Rb2Pd3Se4 (Fmmm)

This crystal was derived from Cs2Pd3Se4 (Fmmm) by replacing Cs by Rb.

Structure relaxed by HSE06 in our DFT code. Relaxed separately: r2SCAN (our DFT code), the machine-learned potential SevenNet-l3i5 and r2SCAN+D3(BJ) (our DFT code).

Computing times, on virtual CPUs of a shared AMD EPYC server
Method | k-points | One run
HSE06 (our DFT code) | 5×5×5 | 50 s on 6 CPUs
r2SCAN (our DFT code) | 5×5×5 | 83 s on 1 CPU
r2SCAN+D3(BJ) (our DFT code) | 5×5×5 | 40 s on 1 CPU
rMS-RPBEl (VASP) | 5×5×5 | not given
HISS (our DFT code) | 3×3×3 | 50 s on 2 CPUs
SevenNet-l3i5 | n/a | under 1 s on 1 CPU
One run is the wall time to compute the 9-atom cell from scratch, at fixed geometry with those k-points, plus any analysis of its bands, orbitals and charges, which differs between methods. Semilocal runs correct the energies, forces and stresses of HISS (our DFT code) for a coarse k-mesh, and a single run's time leaves them out.

The crystal is orthorhombic (Fmmm). Its primitive cell in extended XYZ format, in Å:
9
Lattice="0 5.5218 7.0376 3.2567 0 7.0376 3.2567 5.5218 0" pbc="T T T"
Se 3.257 1.854 8.649
Se 3.257 9.19 5.426
Se 3.257 9.19 8.649
Se 3.257 1.854 5.426
Pd 0 0 0
Pd 1.628 2.761 0
Pd 1.628 2.761 7.038
Rb 3.257 5.522 4.897
Rb 3.257 5.522 9.179

At 0 K, HSE06 finds no imaginary vibration at the zone centre.

Band gap (eV): HSE06 gives 1.69, r2SCAN gives 1.03, r2SCAN+D3(BJ) gives 0.96
Formation energy (eV/atom): HSE06 gives −0.905, r2SCAN gives −0.836, SevenNet-l3i5 gives −0.728, r2SCAN+D3(BJ) gives −0.814
Volume per atom (Å³): HSE06 gives 28.12, r2SCAN gives 27.44, SevenNet-l3i5 gives 29.00, r2SCAN+D3(BJ) gives 26.25
Bulk modulus (GPa): SevenNet-l3i5 gives 15
Harmonic-mean electron mass (m_e): r2SCAN gives 0.712, r2SCAN+D3(BJ) gives 0.686
Harmonic-mean hole mass (m_e): r2SCAN gives 1.61, r2SCAN+D3(BJ) gives 0.95
Shear modulus (GPa): SevenNet-l3i5 gives 4

In HSE06 the gap is indirect.

A sample of this composition has been made, with a cell that fits Fddd (“Superconductivity arising from pressure induced Lifshitz transition in Rb2Pd3Se4 with kagome lattice”, 2022).